Relaxed structures: MnBiSe2Br

Films of MnBiSe2Br were cut with (001) or (010) faces. Each has the bulk's composition, and bare surfaces. The in-plane lattice was held at the bulk's, and all atoms relaxed.

MnBiSe2Br (Pnma), spin-polarized, not the ground state, relaxed in HSE06:
{"group": "Pnma", "cell": {"a": 10.078, "b": 4.044, "c": 13.103}, "sites": [["Bi", "4c", 0.1906, 0.25, 0.9639], ["Br", "4c", 0.0658, 0.25, 0.6138], ["Mn", "4c", 0.0049, 0.75, 0.7399], ["Se", "4c", 0.0548, 0.75, 0.1174], ["Se", "4c", 0.2484, 0.75, 0.8232]]}

MnBiSe2Br (Pnma), spin-polarized, not the ground state, relaxed in PBEsol:
{"group": "Pnma", "cell": {"a": 9.763, "b": 3.982, "c": 12.733}, "sites": [["Bi", "4c", 0.1997, 0.25, 0.9714], ["Br", "4c", 0.0681, 0.25, 0.6106], ["Mn", "4c", 0.008, 0.75, 0.742], ["Se", "4c", 0.0545, 0.75, 0.12], ["Se", "4c", 0.2464, 0.25, 0.3204]]}

MnBiSe2Br (Pnma), spin-polarized, not the ground state, relaxed in r2SCAN:
{"group": "Pnma", "cell": {"a": 10.007, "b": 4.041, "c": 13.025}, "sites": [["Bi", "4c", 0.1935, 0.25, 0.9657], ["Br", "4c", 0.0662, 0.25, 0.6126], ["Mn", "4c", 0.0053, 0.75, 0.7403], ["Se", "4c", 0.055, 0.75, 0.1185], ["Se", "4c", 0.25, 0.75, 0.8218]]}

The (001) surface of MnBiSe2Br (Pnma), 12.7 Å film, spin-polarized, not the ground state, relaxed in HSE06:
20
Lattice="10.0752 0 0 0 4.0434 0 0 0 25.005" pbc="T T F"
Bi 7.073 1.011 6.809
Br 0.652 1.011 7.347
Se 4.585 1.011 7.52
Se 7.69 3.033 8.524
Mn 0.286 3.033 9.02
Mn 5.003 3.033 9.328
Se 2.544 3.033 10.299
Br 5.762 1.011 11.021
Se 9.576 1.011 10.96
Bi 1.919 1.011 12.159
Bi 8.156 3.033 12.846
Se 0.5 3.033 14.045
Br 4.313 3.033 13.983
Se 7.531 1.011 14.706
Mn 5.072 1.011 15.677
Mn 9.789 1.011 15.985
Se 2.385 1.011 16.481
Se 5.49 3.033 17.485
Br 9.424 3.033 17.658
Bi 3.003 3.033 18.196

The (001) surface of MnBiSe2Br (Pnma), 12.7 Å film, spin-polarized, not the ground state, relaxed in PBEsol:
20
Lattice="9.7625 0 0 0 3.9825 0 0 0 25.005" pbc="T T F"
Bi 6.943 0.996 6.93
Br 0.664 0.996 7.472
Se 4.424 0.996 7.659
Se 7.491 2.987 8.704
Mn 0.304 2.987 9.136
Mn 4.856 2.987 9.344
Se 2.516 2.987 10.328
Se 9.294 0.996 10.962
Br 5.582 0.996 11.091
Bi 1.957 0.996 12.278
Bi 7.805 2.987 12.727
Br 4.181 2.987 13.914
Se 0.468 2.987 14.042
Se 7.246 0.996 14.677
Mn 4.906 0.996 15.661
Mn 9.459 0.996 15.869
Se 2.272 0.996 16.301
Se 5.338 2.987 17.346
Br 9.099 2.987 17.533
Bi 2.819 2.987 18.075

The (001) surface of MnBiSe2Br (Pnma), 12.7 Å film, spin-polarized, not the ground state, relaxed in r2SCAN:
20
Lattice="10.0094 0 0 0 4.0411 0 0 0 25.005" pbc="T T F"
Bi 7.027 1.01 6.81
Br 0.666 1.01 7.369
Se 4.536 1.01 7.541
Se 7.644 3.031 8.547
Mn 0.281 3.031 9.035
Mn 4.961 3.031 9.326
Se 2.534 3.031 10.283
Br 5.707 1.01 11.033
Se 9.508 1.01 10.955
Bi 1.931 1.01 12.18
Bi 8.078 3.031 12.825
Se 0.502 3.031 14.05
Br 4.302 3.031 13.972
Se 7.475 1.01 14.722
Mn 5.048 1.01 15.679
Mn 9.729 1.01 15.97
Se 2.365 1.01 16.458
Se 5.473 3.031 17.464
Br 9.343 3.031 17.636
Bi 2.982 3.031 18.195

The (010) surface of MnBiSe2Br (Pnma), 8.0 Å film, spin-polarized, not the ground state, relaxed in HSE06:
40
Lattice="13.0965 0 0 0 10.0752 0 0 0 18.9734" pbc="T T F"
Se 10.619 2.295 6.118
Se 9.025 7.333 6.118
Se 1.547 0.628 6.339
Se 5.001 5.665 6.339
Br 1.237 4.362 6.389
Br 5.312 9.399 6.389
Bi 6.037 3.25 6.78
Bi 0.511 8.288 6.78
Mn 9.914 4.81 6.884
Mn 9.73 9.848 6.884
Bi 12.667 2.035 7.844
Bi 6.978 7.072 7.844
Mn 3.556 0.048 8.064
Mn 2.992 5.085 8.064
Se 7.871 4.443 8.397
Se 11.773 9.48 8.397
Br 8.066 0.495 8.621
Se 4.207 2.686 8.609
Br 11.579 5.533 8.621
Se 2.341 7.724 8.609
Se 10.755 2.351 10.365
Br 1.517 4.542 10.352
Se 8.889 7.389 10.365
Br 5.031 9.58 10.352
Se 1.323 0.595 10.576
Se 5.225 5.633 10.576
Mn 10.105 4.99 10.909
Mn 9.54 10.028 10.909
Bi 6.118 3.003 11.129
Bi 0.43 8.041 11.129
Mn 3.366 0.227 12.09
Mn 3.182 5.265 12.09
Bi 12.586 1.788 12.193
Bi 7.059 6.825 12.193
Br 7.785 0.676 12.585
Se 8.096 4.41 12.635
Br 11.86 5.714 12.585
Se 11.549 9.447 12.635
Se 4.071 2.742 12.856
Se 2.477 7.78 12.856

The (010) surface of MnBiSe2Br (Pnma), 8.0 Å film, spin-polarized, not the ground state, relaxed in PBEsol:
40
Lattice="12.7331 0 0 0 9.7625 0 0 0 18.9734" pbc="T T F"
Se 10.255 2.303 6.174
Se 8.845 7.184 6.174
Se 1.432 0.513 6.362
Se 4.934 5.394 6.362
Br 1.285 4.235 6.461
Br 5.082 9.116 6.461
Bi 6.038 2.991 6.927
Bi 0.329 7.872 6.927
Mn 9.634 4.753 6.952
Mn 9.465 9.634 6.952
Bi 12.334 2.053 7.901
Bi 6.765 6.935 7.901
Mn 3.305 0.005 8.096
Mn 3.061 4.886 8.096
Br 7.764 0.571 8.608
Se 4.05 2.496 8.647
Se 7.771 4.338 8.582
Br 11.336 5.453 8.608
Se 2.316 7.377 8.647
Se 11.328 9.219 8.582
Se 10.417 2.385 10.327
Se 8.683 7.267 10.327
Se 1.405 0.544 10.391
Br 1.397 4.31 10.365
Se 4.962 5.425 10.391
Br 4.969 9.191 10.365
Mn 9.672 4.876 10.877
Mn 9.428 9.757 10.877
Bi 5.968 2.828 11.072
Bi 0.399 7.709 11.072
Mn 3.268 0.128 12.021
Bi 12.404 1.89 12.046
Mn 3.099 5.01 12.021
Bi 6.695 6.771 12.046
Br 7.652 0.646 12.513
Br 11.448 5.528 12.513
Se 7.799 4.368 12.611
Se 11.301 9.25 12.611
Se 3.888 2.579 12.8
Se 2.478 7.46 12.8

The (010) surface of MnBiSe2Br (Pnma), 8.0 Å film, spin-polarized, not the ground state, relaxed in r2SCAN:
40
Lattice="13.0276 0 0 0 10.0094 0 0 0 18.9734" pbc="T T F"
Se 10.539 2.319 6.129
Se 9.003 7.324 6.129
Se 1.53 0.595 6.342
Se 4.984 5.599 6.342
Br 1.251 4.34 6.399
Br 5.263 9.345 6.399
Bi 6.054 3.182 6.8
Bi 0.46 8.187 6.8
Mn 9.868 4.82 6.895
Mn 9.673 9.825 6.895
Bi 12.604 2.048 7.853
Bi 6.938 7.053 7.853
Mn 3.503 0.027 8.074
Mn 3.011 5.032 8.074
Se 7.874 4.417 8.43
Se 11.667 9.422 8.43
Br 8.001 0.54 8.618
Se 4.172 2.625 8.6
Br 11.54 5.544 8.618
Se 2.342 7.63 8.6
Se 10.686 2.38 10.373
Br 1.488 4.465 10.356
Se 8.855 7.384 10.373
Br 5.026 9.47 10.356
Se 1.36 0.587 10.544
Se 5.154 5.592 10.544
Mn 10.016 4.978 10.899
Mn 9.525 9.982 10.899
Bi 6.09 2.957 11.12
Bi 0.424 7.961 11.12
Mn 3.355 0.185 12.078
Mn 3.159 5.189 12.078
Bi 12.568 1.822 12.174
Bi 6.974 6.827 12.174
Br 7.764 0.664 12.574
Se 8.043 4.41 12.631
Br 11.777 5.669 12.574
Se 11.498 9.415 12.631
Se 4.025 2.686 12.844
Se 2.489 7.69 12.844
